Relaxed structures: Ta5Mo

Films of Ta5Mo with (10-10) faces were cut to different thicknesses. Each has the bulk's composition, and bare surfaces. Indices refer to the conventional cell of the ordered crystal (P-3m1). On the cubic axes of the simpler crystal in which Mo and Ta aren't told apart, (10-10) is of the type {211}. The in-plane lattice was held at the bulk's, and all atoms relaxed.

The (10-10) surface of Ta5Mo (P-3m1), 4.0 Å film, relaxed in r2SCAN:
6
Lattice="4.6322 0 0 0 5.6769 0 0 0 15.6575" pbc="T T F"
Ta 0 0.966 6.565
Ta 0 3.826 6.724
Ta 2.316 0 7.829
Mo 2.316 2.838 7.829
Ta 0 1.851 8.933
Ta 0 4.711 9.092

The (10-10) surface of Ta5Mo (P-3m1), 4.0 Å film, relaxed in PBEsol:
6
Lattice="4.603 0 0 0 5.6254 0 0 0 15.6575" pbc="T T F"
Ta 0 0.946 6.577
Ta 0 3.773 6.716
Ta 2.301 0 7.829
Mo 2.301 2.813 7.829
Ta 0 1.853 8.942
Ta 0 4.679 9.08

The (10-10) surface of Ta5Mo (P-3m1), 8.0 Å film, relaxed in r2SCAN:
12
Lattice="4.6322 0 0 0 5.6769 0 0 0 19.6438" pbc="T T F"
Ta 0 1.036 6.577
Ta 0 3.815 6.7
Mo 2.316 2.81 7.85
Ta 2.316 5.668 7.806
Ta 0 1.938 9.133
Ta 0 4.777 9.141
Ta 2.316 0.9 10.503
Ta 2.316 3.739 10.511
Ta 0 0.009 11.837
Mo 0 2.867 11.794
Ta 2.316 1.862 12.944
Ta 2.316 4.641 13.067

The (10-10) surface of Ta5Mo (P-3m1), 8.0 Å film, relaxed in PBEsol:
12
Lattice="4.603 0 0 0 5.6254 0 0 0 19.6438" pbc="T T F"
Ta 0 1.038 6.607
Ta 0 3.795 6.709
Ta 2.301 5.613 7.817
Mo 2.301 2.786 7.856
Ta 0 1.919 9.15
Ta 0 4.73 9.155
Ta 2.301 0.896 10.489
Ta 2.301 3.707 10.494
Ta 0 0.012 11.827
Mo 0 2.84 11.787
Ta 2.301 1.83 12.934
Ta 2.301 4.587 13.036

The (10-10) surface of Ta5Mo (P-3m1), 12.0 Å film, relaxed in r2SCAN:
18
Lattice="4.6322 0 0 0 5.6769 0 0 0 23.63" pbc="T T F"
Ta 0 0.977 6.56
Ta 0 3.76 6.679
Mo 2.316 2.774 7.844
Ta 2.316 5.639 7.78
Ta 0 1.924 9.123
Ta 0 4.763 9.12
Ta 2.316 0.871 10.504
Ta 2.316 3.719 10.496
Ta 0 0 11.815
Mo 0 2.838 11.815
Ta 2.316 1.958 13.134
Ta 2.316 4.806 13.126
Ta 0 0.914 14.51
Ta 0 3.753 14.507
Mo 2.316 2.903 15.786
Ta 2.316 0.038 15.85
Ta 0 1.917 16.951
Ta 0 4.699 17.07

The (10-10) surface of Ta5Mo (P-3m1), 12.0 Å film, relaxed in PBEsol:
18
Lattice="4.603 0 0 0 5.6254 0 0 0 23.63" pbc="T T F"
Ta 0 1.02 6.61
Ta 0 3.781 6.703
Ta 2.301 5.615 7.815
Mo 2.301 2.784 7.867
Ta 0 4.734 9.147
Ta 0 1.924 9.153
Ta 2.301 0.897 10.506
Ta 2.301 3.709 10.497
Ta 0 0 11.815
Mo 0 2.813 11.815
Ta 2.301 1.916 13.133
Ta 2.301 4.728 13.124
Ta 0 0.892 14.483
Ta 0 3.701 14.477
Ta 2.301 0.011 15.815
Mo 2.301 2.842 15.763
Ta 0 1.845 16.927
Ta 0 4.606 17.02

The (10-10) surface of Ta5Mo (P-3m1), 15.9 Å film, relaxed in r2SCAN:
24
Lattice="4.6322 0 0 0 5.6769 0 0 0 27.6163" pbc="T T F"
Ta 0 0.99 6.546
Ta 0 3.77 6.667
Mo 2.316 2.772 7.828
Ta 2.316 5.637 7.763
Ta 0 1.924 9.115
Ta 0 4.762 9.11
Ta 2.316 0.882 10.484
Ta 2.316 3.723 10.481
Mo 0 2.827 11.803
Ta 0 5.664 11.788
Ta 2.316 1.939 13.136
Ta 2.316 4.785 13.116
Ta 0 0.892 14.5
Ta 0 3.738 14.481
Ta 2.316 0.013 15.828
Mo 2.316 2.85 15.813
Ta 0 1.954 17.135
Ta 0 4.795 17.133
Ta 2.316 0.915 18.506
Ta 2.316 3.753 18.501
Mo 0 2.905 19.788
Ta 0 0.04 19.854
Ta 2.316 1.907 20.949
Ta 2.316 4.687 21.07

The (10-10) surface of Ta5Mo (P-3m1), 15.9 Å film, relaxed in PBEsol:
24
Lattice="4.603 0 0 0 5.6254 0 0 0 27.6163" pbc="T T F"
Ta 0 0.98 6.608
Ta 0 3.739 6.703
Ta 2.301 5.578 7.808
Mo 2.301 2.745 7.86
Ta 0 4.703 9.146
Ta 0 1.894 9.151
Ta 2.301 0.88 10.5
Ta 2.301 3.688 10.498
Mo 0 2.795 11.816
Ta 0 5.606 11.803
Ta 2.301 1.914 13.142
Ta 2.301 4.726 13.125
Ta 0 0.9 14.492
Ta 0 3.712 14.474
Ta 2.301 0.019 15.813
Mo 2.301 2.83 15.8
Ta 0 1.937 17.118
Ta 0 4.746 17.117
Ta 2.301 0.922 18.47
Ta 2.301 3.732 18.465
Ta 0 0.048 19.808
Mo 0 2.881 19.756
Ta 2.301 1.887 20.913
Ta 2.301 4.645 21.008
